Relaxed structures: InGa2N3

In InGa2N3, every In atom was replaced by Al, Sc, As or Bi. Each began in the structure of InGa2N3, and the atoms and the lattice relaxed within its symmetry.

InGa2N3 (Imm2), relaxed in PBEsol (our DFT code):
{"group": "Imm2", "cell": {"a": 3.278, "b": 9.884, "c": 4.671}, "sites": [["Ga", "4d", 0, 0.3305, 0.0008], ["In", "2a", 0, 0, 0.0021], ["N", "2b", 0, 0.5, 0.2109], ["N", "4d", 0, 0.1786, 0.2678]]}

InGa2N3 (Imm2), relaxed in PBE+D3 (CP2K):
{"group": "Imm2", "cell": {"a": 3.312, "b": 9.984, "c": 4.723}, "sites": [["Ga", "4d", 0, 0.3306, 0.9992], ["In", "2a", 0, 0, 0.9979], ["N", "2b", 0, 0.5, 0.7895], ["N", "4d", 0, 0.1788, 0.7321]]}

BiGa2N3 (Imm2), relaxed in PBE+D3 (CP2K):
{"group": "Imm2", "cell": {"a": 3.334, "b": 10.637, "c": 4.86}, "sites": [["Bi", "2a", 0, 0, 0.0065], ["Ga", "4d", 0, 0.3247, 0.0002], ["N", "2b", 0, 0.5, 0.1664], ["N", "4d", 0, 0.1967, 0.2883]]}

AsGa2N3 (Imm2), held on the lattice of InGa2N3, relaxed in PBEsol (our DFT code):
{"group": "Imm2", "cell": {"a": 3.278, "b": 9.884, "c": 4.671}, "sites": [["As", "2a", 0, 0, 0.0052], ["Ga", "4d", 0, 0.3288, 0.0027], ["N", "2b", 0, 0.5, 0.7865], ["N", "4d", 0, 0.1832, 0.7265]]}
